Relaxed structures: ScAl2InO6

One point defect at a time was put into ScAl2InO6: In-on-Sc antisite; Al vacancy (site 1 of 2); Al vacancy (site 2 of 2). The perfect cell has 40 atoms. Its lattice was held, and the atoms relaxed.

ScAl2InO6 (R3), relaxed in r2SCAN (VASP):
{"group": "R3", "cell": {"a": 5.11, "c": 13.244}, "sites": [["Al", "3a", 0, 0, 0.3522], ["Al", "3a", 0, 0, 0.8493], ["In", "3a", 0, 0, 0.6296], ["O", "9b", 0.0611, 0.3431, 0.4236], ["O", "9b", 0.0706, 0.7234, 0.9215], ["Sc", "3a", 0, 0, 0.1337]]}

A neutral In-on-Sc antisite in ScAl2InO6 (R3), 40-atom cell, relaxed in r2SCAN (VASP):
{"group": "R3", "cell": {"a": 10.22, "c": 13.244}, "sites": [["Al", "3a", 0, 0, 0.1508], ["Al", "3a", 0, 0, 0.6473], ["Al", "9b", 0.0013, 0.5003, 0.1503], ["Al", "9b", 0.1668, 0.3344, 0.9818], ["In", "3a", 0, 0, 0.3704], ["In", "3a", 0, 0, 0.8697], ["In", "9b", 0.1666, 0.8332, 0.7041], ["O", "9b", 0.0308, 0.3598, 0.5759], ["O", "9b", 0.031, 0.8595, 0.5756], ["O", "9b", 0.0354, 0.1738, 0.0787], ["O", "9b", 0.0356, 0.6737, 0.0788], ["O", "9b", 0.138, 0.6719, 0.5775], ["O", "9b", 0.1389, 0.4647, 0.0783], ["O", "9b", 0.1614, 0.1363, 0.2433], ["O", "9b", 0.1627, 0.03, 0.7428], ["Sc", "9b", 0.1668, 0.3336, 0.2002]]}

A neutral In-on-Sc antisite in ScAl2InO6 (R3), 40-atom cell, relaxed in PBEsol (Quantum ESPRESSO):
{"group": "R3", "cell": {"a": 10.203, "c": 13.233}, "sites": [["Al", "3a", 0, 0, 0.151], ["Al", "3a", 0, 0, 0.6473], ["Al", "9b", 0.0016, 0.5004, 0.1505], ["Al", "9b", 0.1668, 0.3347, 0.9818], ["In", "3a", 0, 0, 0.3705], ["In", "3a", 0, 0, 0.8699], ["In", "9b", 0.1665, 0.833, 0.7043], ["O", "9b", 0.0296, 0.3584, 0.5756], ["O", "9b", 0.0297, 0.8582, 0.5754], ["O", "9b", 0.0357, 0.1745, 0.0788], ["O", "9b", 0.036, 0.6745, 0.079], ["O", "9b", 0.1383, 0.6723, 0.5774], ["O", "9b", 0.1395, 0.4645, 0.0786], ["O", "9b", 0.1611, 0.1375, 0.2431], ["O", "9b", 0.1625, 0.0298, 0.7426], ["Sc", "9b", 0.1668, 0.8331, 0.1999]]}

A neutral Al vacancy (site 1 of 2) in ScAl2InO6 (R3), 40-atom cell, spin-polarized, relaxed in r2SCAN (VASP):
{"group": "R3", "cell": {"a": 10.22, "c": 13.244}, "sites": [["Al", "3a", 0, 0, 0.1481], ["Al", "9b", 0.0003, 0.502, 0.6495], ["Al", "9b", 0.0016, 0.5004, 0.1474], ["In", "3a", 0, 0, 0.3676], ["In", "9b", 0.0038, 0.4998, 0.3723], ["O", "9b", 0.0272, 0.3588, 0.5806], ["O", "9b", 0.0345, 0.8337, 0.5763], ["O", "9b", 0.035, 0.675, 0.0758], ["O", "9b", 0.0355, 0.174, 0.0787], ["O", "9b", 0.1375, 0.6716, 0.5754], ["O", "9b", 0.1449, 0.4683, 0.0841], ["O", "9b", 0.1614, 0.133, 0.2429], ["O", "9b", 0.1727, 0.0316, 0.7485], ["Sc", "3a", 0, 0, 0.8392], ["Sc", "9b", 0.007, 0.5003, 0.8674]]}

A neutral Al vacancy (site 1 of 2) in ScAl2InO6 (R3), 40-atom cell, spin-polarized, relaxed in PBEsol (Quantum ESPRESSO):
{"group": "R3", "cell": {"a": 10.203, "c": 13.233}, "sites": [["Al", "3a", 0, 0, 0.148], ["Al", "9b", 0.0007, 0.5006, 0.6487], ["Al", "9b", 0.0045, 0.5034, 0.1501], ["In", "3a", 0, 0, 0.3683], ["In", "9b", 0.0072, 0.5035, 0.3692], ["O", "9b", 0.0267, 0.3553, 0.5794], ["O", "9b", 0.0293, 0.8391, 0.575], ["O", "9b", 0.0334, 0.1747, 0.0784], ["O", "9b", 0.0354, 0.6752, 0.076], ["O", "9b", 0.1408, 0.6694, 0.5757], ["O", "9b", 0.1429, 0.4665, 0.081], ["O", "9b", 0.1617, 0.1348, 0.2422], ["O", "9b", 0.1712, 0.0299, 0.7533], ["Sc", "3a", 0, 0, 0.8495], ["Sc", "9b", 0.0042, 0.5012, 0.8666]]}

A neutral Al vacancy (site 2 of 2) in ScAl2InO6 (R3), 40-atom cell, spin-polarized, relaxed in r2SCAN (VASP):
{"group": "R3", "cell": {"a": 10.22, "c": 13.244}, "sites": [["Al", "3a", 0, 0, 0.6457], ["Al", "9b", 0.0008, 0.4981, 0.152], ["Al", "9b", 0.0022, 0.5014, 0.6446], ["In", "3a", 0, 0, 0.3397], ["In", "9b", 0.0044, 0.5055, 0.3722], ["O", "9b", 0.0304, 0.3593, 0.5734], ["O", "9b", 0.0321, 0.6704, 0.0839], ["O", "9b", 0.0348, 0.8616, 0.5773], ["O", "9b", 0.0406, 0.2055, 0.0789], ["O", "9b", 0.139, 0.4662, 0.0757], ["O", "9b", 0.1498, 0.6753, 0.5827], ["O", "9b", 0.1608, 0.0314, 0.7441], ["O", "9b", 0.1775, 0.153, 0.2461], ["Sc", "3a", 0, 0, 0.863], ["Sc", "9b", 0.1645, 0.8304, 0.2026]]}

A neutral Al vacancy (site 2 of 2) in ScAl2InO6 (R3), 40-atom cell, spin-polarized, relaxed in PBEsol (Quantum ESPRESSO):
{"group": "R3", "cell": {"a": 10.203, "c": 13.233}, "sites": [["Al", "3a", 0, 0, 0.6457], ["Al", "9b", 0.0008, 0.4996, 0.1516], ["Al", "9b", 0.0057, 0.5019, 0.6471], ["In", "3a", 0, 0, 0.3457], ["In", "9b", 0.002, 0.5019, 0.3715], ["O", "9b", 0.0297, 0.3584, 0.5734], ["O", "9b", 0.0315, 0.858, 0.5769], ["O", "9b", 0.0324, 0.6732, 0.0826], ["O", "9b", 0.0386, 0.1958, 0.0789], ["O", "9b", 0.141, 0.469, 0.077], ["O", "9b", 0.1487, 0.6749, 0.5791], ["O", "9b", 0.1601, 0.0304, 0.7441], ["O", "9b", 0.1776, 0.6889, 0.9168], ["Sc", "3a", 0, 0, 0.8632], ["Sc", "9b", 0.0011, 0.5001, 0.8657]]}
